Ag2Co2Ge2O7 (Ama2)

The starting structure is that of Na2Zn2Si2O7 (Ama2), with Zn replaced by Co, Na replaced by Ag, and Si replaced by Ge.

Method
VASP relaxed the atoms and the lattice in PBE+U, with PBE PAW potentials (O, Co, Ge_d, Ag), a 520 eV cutoff, Gaussian smearing of 0.05 eV, U = 3.32 eV on Co d and 2×5×5 k-points along the computed cell's own vectors. r2SCAN was run once at that geometry, with no U, from the same starting spins. The spins are collinear and spin–orbit coupling is left out, so no moment has an orbital part. An atom's moment is the part within a sphere round it, so the atoms' moments needn't add up to the cell's. In a test, such moments on V to Ni lay typically 0.2 to 0.4 μB from measured ordered moments. In a test, a search of spin orders like the one below ended with antiparallel spins for three in four known antiferromagnets, and with parallel ones for seven in eight ferromagnets.

Computing times, on virtual CPUs of a shared Intel Xeon server
Method | k-points | Work | Runs | Total CPU time
PBE+U (VASP) | 2×5×5 | 1 cell of 26 atoms, relaxed | 6 | 7.6 h
r2SCAN (VASP) | 2×5×5 | 1 cell of 26 atoms, fixed geometry | 1 | 2 h
A total includes any relaxation, mostly from another method's geometry, and further runs for band edges, spin states, other properties or references, whose cells and meshes can differ.

The PBE+U formation energy is against the pure elements, each relaxed by the same method but with no U on Co. It includes the fitted corrections of Wang et al. (2021) that the Materials Project uses: −0.687 eV for each O and −1.638 eV for each Co. In a test on known compounds, such values lay typically 0.05 eV per atom from measured enthalpies, and over 0.18 in one case of ten. It doesn't show whether the crystal is stable against other compounds.

Results
Property | Method and value
Net spin moment of the 26-atom cell | PBE+U gives 0.00 μB, r2SCAN gives 0.00 μB
Formation energy | PBE+U gives −1.426 eV/atom
Volume | PBE+U gives 14.17 Å³ per atom

In PBE+U the state given has antiparallel spins that cancel, and a gap at the computed k-points. Its spins started with sizes of 4 μB on Co. The crystal was first relaxed from a start with parallel spins, and two other patterns of signs were then tried at that geometry. The lower lay 8 meV per atom of Co below the first state, so it was relaxed in its turn and is the one given. The first had parallel spins, with a net moment of 12.00 μB for this cell. So small a difference leaves the true order open. The relaxation kept the symmetry of the atoms and their starting spins. Any distortions of under 0.02 Å were then averaged out.

Structure
The crystal is orthorhombic (Ama2). Its 26-atom cell in extended XYZ format, in Å:
26
Lattice="14.4344 0 0 0 4.8608 2.6259 0 -4.8608 2.6259" pbc="T T T"
O 5.308 0.495 3.58
O 9.126 -0.495 3.58
O 1.909 0.495 3.58
O 12.525 -0.495 3.58
O 6.391 -2.209 3.628
O 8.044 2.209 3.628
O 0.827 -2.209 3.628
O 13.608 2.209 3.628
O 5.369 -1.105 1.11
O 9.065 1.105 1.11
O 1.848 -1.105 1.11
O 12.587 1.105 1.11
O 10.826 1.89 3.305
O 3.609 -1.89 3.305
Co 6.151 2.105 2.916
Co 8.284 -2.105 2.916
Co 1.067 2.105 2.916
Co 13.368 -2.105 2.916
Ge 5.191 -1.115 2.874
Ge 9.244 1.115 2.874
Ge 2.026 -1.115 2.874
Ge 12.408 1.115 2.874
Ag 3.609 -4.414 2.778
Ag 10.826 4.414 2.778
Ag 7.217 0 0.227
Ag 0 0 0.227

Spin moments in μB, in the same order of atoms:
PBE+U: 0.04 −0.04 −0.04 0.04 0.00 0.00 0.00 0.00 0.04 −0.04 −0.04 0.04 0.00 0.00 2.68 −2.68 −2.68 2.68 0.01 −0.01 −0.01 0.01 0.00 0.00 0.00 0.00
r2SCAN: 0.06 −0.06 −0.06 0.06 −0.01 0.01 0.01 −0.01 0.06 −0.06 −0.06 0.06 0.00 0.00 2.62 −2.62 −2.62 2.62 0.01 −0.01 −0.01 0.01 0.00 0.00 0.00 0.00